Relaxed structures: In3Al2NAs4

In In3Al2NAs4, every As atom was replaced by P or Sb. Each began in the structure of In3Al2NAs4, and the atoms and the lattice relaxed within its symmetry.

In3Al2NSb4 (R3m), held on the lattice of In3Al2NAs4, relaxed in PBEsol (VASP):
{"group": "R3m", "cell": {"a": 4.029, "c": 49.821}, "sites": [["Al", "3a", 0, 0, 0.4532], ["Al", "3a", 0, 0, 0.854], ["In", "3a", 0, 0, 0.0466], ["In", "3a", 0, 0, 0.2574], ["In", "3a", 0, 0, 0.637], ["N", "3a", 0, 0, 0.5954], ["Sb", "3a", 0, 0, 0.2042], ["Sb", "3a", 0, 0, 0.4035], ["Sb", "3a", 0, 0, 0.8039], ["Sb", "3a", 0, 0, 0.9948]]}
